Relaxed structures: SiSb4Te7

In SiSb4Te7, one Te atom in 28 (site 4 of 4) was replaced by P, Cl or Bi. All runs used one cell of 48 atoms, in which the atoms and the lattice relaxed.

SiSb4Te7 (P-3m1), relaxed in rVV10 (our DFT code):
{"group": "P-3m1", "cell": {"a": 4.351, "c": 23.951}, "sites": [["Sb", "2d", "1/3", "2/3", 0.1542], ["Sb", "2d", "1/3", "2/3", 0.4153], ["Si", "1a", 0, 0, 0], ["Te", "1b", 0, 0, 0.5], ["Te", "2c", 0, 0, 0.2266], ["Te", "2d", "1/3", "2/3", 0.6573], ["Te", "2d", "1/3", "2/3", 0.9321]]}

SiSb4Te7 (P-3m1), relaxed in BEEF-vdW (VASP):
{"group": "P-3m1", "cell": {"a": 4.319, "c": 24.682}, "sites": [["Sb", "2d", "1/3", "2/3", 0.1491], ["Sb", "2d", "1/3", "2/3", 0.4178], ["Si", "1a", 0, 0, 0], ["Te", "1b", 0, 0, 0.5], ["Te", "2c", 0, 0, 0.2191], ["Te", "2d", "1/3", "2/3", 0.6524], ["Te", "2d", "1/3", "2/3", 0.9349]]}

P substituting for Te (site 4 of 4) in SiSb4Te7 (P-3m1), 1 in 28, relaxed in r2SCAN+rVV10 (our DFT code):
{"group": "P3m1", "cell": {"a": 8.44, "c": 23.927}, "sites": [["P", "1a", 0, 0, 0.9402], ["Sb", "1a", 0, 0, 0.1515], ["Sb", "1a", 0, 0, 0.4147], ["Sb", "1c", "2/3", "1/3", 0.5834], ["Sb", "1c", "2/3", "1/3", 0.8455], ["Sb", "3d", 0.0004, 0.5002, 0.4165], ["Sb", "3d", 0.1653, 0.3305, 0.8547], ["Sb", "3d", 0.1668, 0.3336, 0.584], ["Sb", "3d", 0.5047, 0.0095, 0.1484], ["Si", "1b", "1/3", "2/3", 0.9954], ["Si", "3d", 0.2806, 0.1403, 0.9943], ["Te", "1a", 0, 0, 0.6561], ["Te", "1b", "1/3", "2/3", 0.2217], ["Te", "1b", "1/3", "2/3", 0.5004], ["Te", "1b", "1/3", "2/3", 0.785], ["Te", "1c", "2/3", "1/3", 0.067], ["Te", "1c", "2/3", "1/3", 0.3446], ["Te", "3d", 0.165, 0.33, 0.0654], ["Te", "3d", 0.1675, 0.3351, 0.3435], ["Te", "3d", 0.3289, 0.1644, 0.7784], ["Te", "3d", 0.3329, 0.1664, 0.5001], ["Te", "3d", 0.3353, 0.1677, 0.2225], ["Te", "3d", 0.5, 0, 0.6563], ["Te", "3d", 0.5004, 0.0008, 0.9341]]}

P substituting for Te (site 4 of 4) in SiSb4Te7 (P-3m1), 1 in 28, relaxed in rVV10 (our DFT code):
{"group": "P3m1", "cell": {"a": 8.665, "c": 23.864}, "sites": [["P", "1a", 0, 0, 0.9394], ["Sb", "1a", 0, 0, 0.1546], ["Sb", "1a", 0, 0, 0.4127], ["Sb", "1c", "2/3", "1/3", 0.585], ["Sb", "1c", "2/3", "1/3", 0.8412], ["Sb", "3d", 0.0006, 0.5003, 0.415], ["Sb", "3d", 0.1668, 0.3335, 0.8508], ["Sb", "3d", 0.1668, 0.3336, 0.5858], ["Sb", "3d", 0.5057, 0.0113, 0.1522], ["Si", "1b", "1/3", "2/3", 0.9929], ["Si", "3d", 0.273, 0.1365, 0.9944], ["Te", "1a", 0, 0, 0.659], ["Te", "1b", "1/3", "2/3", 0.2263], ["Te", "1b", "1/3", "2/3", 0.5008], ["Te", "1b", "1/3", "2/3", 0.7792], ["Te", "1c", "2/3", "1/3", 0.07], ["Te", "1c", "2/3", "1/3", 0.3422], ["Te", "3d", 0.0001, 0.5001, 0.6592], ["Te", "3d", 0.0007, 0.5004, 0.9322], ["Te", "3d", 0.1647, 0.3294, 0.0672], ["Te", "3d", 0.1678, 0.3357, 0.3408], ["Te", "3d", 0.3296, 0.1648, 0.7737], ["Te", "3d", 0.3329, 0.1665, 0.5004], ["Te", "3d", 0.3348, 0.1674, 0.2273]]}

P substituting for Te (site 4 of 4) in SiSb4Te7 (P-3m1), 1 in 28, relaxed in BEEF-vdW (VASP) (doubtful: the cells may differ in a second way, such as a distortion that only some of them made, so their differences needn't come from the stated change):
{"group": "P3m1", "cell": {"a": 8.634, "c": 24.446}, "sites": [["P", "1a", 0, 0, 0.9424], ["Sb", "1a", 0, 0, 0.148], ["Sb", "1a", 0, 0, 0.4136], ["Sb", "1c", "2/3", "1/3", 0.5812], ["Sb", "1c", "2/3", "1/3", 0.8406], ["Sb", "3d", 0.1671, 0.3342, 0.5832], ["Sb", "3d", 0.1682, 0.3363, 0.8552], ["Sb", "3d", 0.5002, 0.0003, 0.417], ["Sb", "3d", 0.5071, 0.0142, 0.151], ["Si", "1b", "1/3", "2/3", 0.9871], ["Si", "3d", 0.2644, 0.1322, 0.9972], ["Te", "1a", 0, 0, 0.654], ["Te", "1b", "1/3", "2/3", 0.2227], ["Te", "1b", "1/3", "2/3", 0.5001], ["Te", "1b", "1/3", "2/3", 0.7855], ["Te", "1c", "2/3", "1/3", 0.0711], ["Te", "1c", "2/3", "1/3", 0.3462], ["Te", "3d", 0.004, 0.502, 0.9335], ["Te", "3d", 0.1626, 0.3253, 0.066], ["Te", "3d", 0.1678, 0.3356, 0.3448], ["Te", "3d", 0.3279, 0.1639, 0.7789], ["Te", "3d", 0.3329, 0.1665, 0.4997], ["Te", "3d", 0.3344, 0.1672, 0.2221], ["Te", "3d", 0.5001, 0.0003, 0.6539]]}

Cl substituting for Te (site 4 of 4) in SiSb4Te7 (P-3m1), 1 in 28, relaxed in r2SCAN+rVV10 (our DFT code):
{"group": "P3m1", "cell": {"a": 8.523, "c": 23.885}, "sites": [["Cl", "1a", 0, 0, 0.9282], ["Sb", "1a", 0, 0, 0.1476], ["Sb", "1a", 0, 0, 0.4183], ["Sb", "1c", "2/3", "1/3", 0.5833], ["Sb", "1c", "2/3", "1/3", 0.8494], ["Sb", "3d", 0.0055, 0.5028, 0.1515], ["Sb", "3d", 0.1655, 0.3309, 0.8501], ["Sb", "3d", 0.1667, 0.3333, 0.5828], ["Sb", "3d", 0.5001, 0.0002, 0.4175], ["Si", "1b", "1/3", "2/3", 0.9986], ["Si", "3d", 0.3469, 0.1735, 0.0019], ["Te", "1a", 0, 0, 0.6543], ["Te", "1b", "1/3", "2/3", 0.2231], ["Te", "1b", "1/3", "2/3", 0.5001], ["Te", "1b", "1/3", "2/3", 0.7837], ["Te", "1c", "2/3", "1/3", 0.0637], ["Te", "1c", "2/3", "1/3", 0.3459], ["Te", "3d", 0.0009, 0.5005, 0.6545], ["Te", "3d", 0.1663, 0.3325, 0.3462], ["Te", "3d", 0.1665, 0.333, 0.065], ["Te", "3d", 0.3324, 0.1662, 0.2204], ["Te", "3d", 0.3327, 0.1663, 0.7778], ["Te", "3d", 0.334, 0.167, 0.5004], ["Te", "3d", 0.5004, 0.0007, 0.9331]]}

Cl substituting for Te (site 4 of 4) in SiSb4Te7 (P-3m1), 1 in 28, relaxed in rVV10 (our DFT code):
{"group": "P3m1", "cell": {"a": 8.734, "c": 23.796}, "sites": [["Cl", "1a", 0, 0, 0.9263], ["Sb", "1a", 0, 0, 0.1506], ["Sb", "1a", 0, 0, 0.4161], ["Sb", "1c", "2/3", "1/3", 0.5855], ["Sb", "1c", "2/3", "1/3", 0.8445], ["Sb", "3d", 0.0042, 0.5021, 0.156], ["Sb", "3d", 0.1658, 0.3317, 0.8472], ["Sb", "3d", 0.1667, 0.3334, 0.5846], ["Sb", "3d", 0.5002, 0.0003, 0.415], ["Si", "1b", "1/3", "2/3", 0.9964], ["Si", "3d", 0.3442, 0.1721, 0.0027], ["Te", "1a", 0, 0, 0.657], ["Te", "1b", "1/3", "2/3", 0.228], ["Te", "1b", "1/3", "2/3", 0.4996], ["Te", "1b", "1/3", "2/3", 0.779], ["Te", "1c", "2/3", "1/3", 0.0649], ["Te", "1c", "2/3", "1/3", 0.3424], ["Te", "3d", 0.0007, 0.5003, 0.9315], ["Te", "3d", 0.0009, 0.5005, 0.6573], ["Te", "3d", 0.1657, 0.3314, 0.0669], ["Te", "3d", 0.1662, 0.3324, 0.3428], ["Te", "3d", 0.332, 0.166, 0.7733], ["Te", "3d", 0.3324, 0.1662, 0.2258], ["Te", "3d", 0.3339, 0.1669, 0.5001]]}

Cl substituting for Te (site 4 of 4) in SiSb4Te7 (P-3m1), 1 in 28, relaxed in BEEF-vdW (VASP) (doubtful: the cells may differ in a second way, such as a distortion that only some of them made, so their differences needn't come from the stated change):
{"group": "P3m1", "cell": {"a": 8.709, "c": 24.592}, "sites": [["Cl", "1a", 0, 0, 0.9217], ["Sb", "1a", 0, 0, 0.1568], ["Sb", "1a", 0, 0, 0.4183], ["Sb", "1c", "2/3", "1/3", 0.5819], ["Sb", "1c", "2/3", "1/3", 0.8571], ["Sb", "3d", 0.0002, 0.5001, 0.4183], ["Sb", "3d", 0.0103, 0.5052, 0.1499], ["Sb", "3d", 0.1633, 0.3265, 0.8464], ["Sb", "3d", 0.1664, 0.3328, 0.5817], ["Si", "1b", "1/3", "2/3", 0.015], ["Si", "3d", 0.3631, 0.1815, 0.9976], ["Te", "1a", 0, 0, 0.6513], ["Te", "1b", "1/3", "2/3", 0.2213], ["Te", "1b", "1/3", "2/3", 0.5], ["Te", "1b", "1/3", "2/3", 0.7827], ["Te", "1c", "2/3", "1/3", 0.062], ["Te", "1c", "2/3", "1/3", 0.3489], ["Te", "3d", 0.0004, 0.5002, 0.6513], ["Te", "3d", 0.1667, 0.3334, 0.3487], ["Te", "3d", 0.17, 0.3399, 0.0669], ["Te", "3d", 0.3324, 0.1662, 0.7795], ["Te", "3d", 0.3336, 0.1668, 0.5], ["Te", "3d", 0.3353, 0.1677, 0.22], ["Te", "3d", 0.5047, 0.0094, 0.9339]]}

Bi substituting for Te (site 4 of 4) in SiSb4Te7 (P-3m1), 1 in 28, relaxed in r2SCAN+rVV10 (our DFT code):
{"group": "P3m1", "cell": {"a": 8.475, "c": 24.006}, "sites": [["Bi", "1a", 0, 0, 0.9344], ["Sb", "1a", 0, 0, 0.1568], ["Sb", "1a", 0, 0, 0.4172], ["Sb", "1c", "2/3", "1/3", 0.5841], ["Sb", "1c", "2/3", "1/3", 0.8529], ["Sb", "3d", 0.0005, 0.5002, 0.4168], ["Sb", "3d", 0.0012, 0.5006, 0.1492], ["Sb", "3d", 0.1632, 0.3265, 0.8469], ["Sb", "3d", 0.1665, 0.333, 0.5831], ["Si", "1b", "1/3", "2/3", 0.0089], ["Si", "3d", 0.3398, 0.1699, 0.9954], ["Te", "1a", 0, 0, 0.6549], ["Te", "1b", "1/3", "2/3", 0.222], ["Te", "1b", "1/3", "2/3", 0.5002], ["Te", "1b", "1/3", "2/3", 0.7753], ["Te", "1c", "2/3", "1/3", 0.0679], ["Te", "1c", "2/3", "1/3", 0.3453], ["Te", "3d", 0.001, 0.5005, 0.6553], ["Te", "3d", 0.1666, 0.3332, 0.3451], ["Te", "3d", 0.1673, 0.3347, 0.0671], ["Te", "3d", 0.3337, 0.1668, 0.5002], ["Te", "3d", 0.3362, 0.1681, 0.7769], ["Te", "3d", 0.3366, 0.1683, 0.2234], ["Te", "3d", 0.501, 0.002, 0.9339]]}

Bi substituting for Te (site 4 of 4) in SiSb4Te7 (P-3m1), 1 in 28, relaxed in rVV10 (our DFT code):
{"group": "P3m1", "cell": {"a": 8.697, "c": 23.943}, "sites": [["Bi", "1a", 0, 0, 0.9332], ["Sb", "1a", 0, 0, 0.1619], ["Sb", "1a", 0, 0, 0.4152], ["Sb", "1c", "2/3", "1/3", 0.5859], ["Sb", "1c", "2/3", "1/3", 0.8498], ["Sb", "3d", 0.0007, 0.5003, 0.4151], ["Sb", "3d", 0.0019, 0.501, 0.1529], ["Sb", "3d", 0.1624, 0.3248, 0.8426], ["Sb", "3d", 0.1664, 0.3327, 0.5846], ["Si", "1b", "1/3", "2/3", 0.0123], ["Si", "3d", 0.3438, 0.1719, 0.9939], ["Te", "1a", 0, 0, 0.6575], ["Te", "1b", "1/3", "2/3", 0.2272], ["Te", "1b", "1/3", "2/3", 0.5002], ["Te", "1b", "1/3", "2/3", 0.7706], ["Te", "1c", "2/3", "1/3", 0.0702], ["Te", "1c", "2/3", "1/3", 0.3425], ["Te", "3d", 0.0014, 0.5007, 0.658], ["Te", "3d", 0.1668, 0.3335, 0.3423], ["Te", "3d", 0.1686, 0.3372, 0.0695], ["Te", "3d", 0.3336, 0.1668, 0.5002], ["Te", "3d", 0.3358, 0.1679, 0.7719], ["Te", "3d", 0.336, 0.168, 0.2285], ["Te", "3d", 0.5022, 0.0045, 0.9319]]}

Bi substituting for Te (site 4 of 4) in SiSb4Te7 (P-3m1), 1 in 28, relaxed in BEEF-vdW (VASP) (doubtful: the cells may differ in a second way, such as a distortion that only some of them made, so their differences needn't come from the stated change):
{"group": "P3m1", "cell": {"a": 8.66, "c": 24.559}, "sites": [["Bi", "1a", 0, 0, 0.9363], ["Sb", "1a", 0, 0, 0.1612], ["Sb", "1a", 0, 0, 0.418], ["Sb", "1c", "2/3", "1/3", 0.5841], ["Sb", "1c", "2/3", "1/3", 0.8562], ["Sb", "3d", 0.0009, 0.5004, 0.4172], ["Sb", "3d", 0.0042, 0.5021, 0.1487], ["Sb", "3d", 0.1595, 0.319, 0.8445], ["Sb", "3d", 0.1662, 0.3324, 0.582], ["Si", "1b", "1/3", "2/3", 0.0167], ["Si", "3d", 0.3523, 0.1762, 0.9927], ["Te", "1a", 0, 0, 0.6527], ["Te", "1b", "1/3", "2/3", 0.2207], ["Te", "1b", "1/3", "2/3", 0.4999], ["Te", "1b", "1/3", "2/3", 0.7768], ["Te", "1c", "2/3", "1/3", 0.0673], ["Te", "1c", "2/3", "1/3", 0.3469], ["Te", "3d", 0.0017, 0.5009, 0.6534], ["Te", "3d", 0.1666, 0.3332, 0.3469], ["Te", "3d", 0.1698, 0.3397, 0.0683], ["Te", "3d", 0.3337, 0.1668, 0.5002], ["Te", "3d", 0.3361, 0.1681, 0.7772], ["Te", "3d", 0.3377, 0.1689, 0.223], ["Te", "3d", 0.504, 0.0079, 0.9337]]}
